Relaxed structures: K

In pure K, a fraction x of the K atoms was replaced by Ba. Every composition used one cell of 4 atoms, and the atoms and the lattice relaxed.

K (Im-3m), relaxed in LDA (Quantum ESPRESSO):
{"group": "Im-3m", "cell": {"a": 4.974}, "sites": [["K", "2a", 0, 0, 0]]}

K (Im-3m), relaxed in optB88-vdW (CP2K):
{"group": "Im-3m", "cell": {"a": 5.246}, "sites": [["K", "2a", 0, 0, 0]]}

K3Ba (Fm-3m), relaxed in LDA (Quantum ESPRESSO):
{"group": "Fm-3m", "cell": {"a": 9.89}, "sites": [["Ba", "4a", 0, 0, 0], ["K", "4b", 0, 0, 0.5], ["K", "8c", 0.25, 0.25, 0.25]]}

K3Ba (Fm-3m), relaxed in optB88-vdW (CP2K):
{"group": "Fm-3m", "cell": {"a": 10.316}, "sites": [["Ba", "4a", 0, 0, 0], ["K", "4b", 0, 0, 0.5], ["K", "8c", 0.25, 0.25, 0.25]]}

KBa (Pm-3m), relaxed in PBEsol (VASP):
{"group": "Pm-3m", "cell": {"a": 5.068}, "sites": [["Ba", "1a", 0, 0, 0], ["K", "1b", 0.5, 0.5, 0.5]]}

KBa (Pm-3m), relaxed in optB88-vdW (CP2K):
{"group": "Pm-3m", "cell": {"a": 5.069}, "sites": [["Ba", "1a", 0, 0, 0], ["K", "1b", 0.5, 0.5, 0.5]]}

KBa3 (Fm-3m), relaxed in optB88-vdW (CP2K):
{"group": "Fm-3m", "cell": {"a": 10.097}, "sites": [["Ba", "4b", 0, 0, 0.5], ["Ba", "8c", 0.25, 0.25, 0.25], ["K", "4a", 0, 0, 0]]}

Ba (Im-3m), relaxed in optB88-vdW (CP2K):
{"group": "Im-3m", "cell": {"a": 4.982}, "sites": [["Ba", "2a", 0, 0, 0]]}
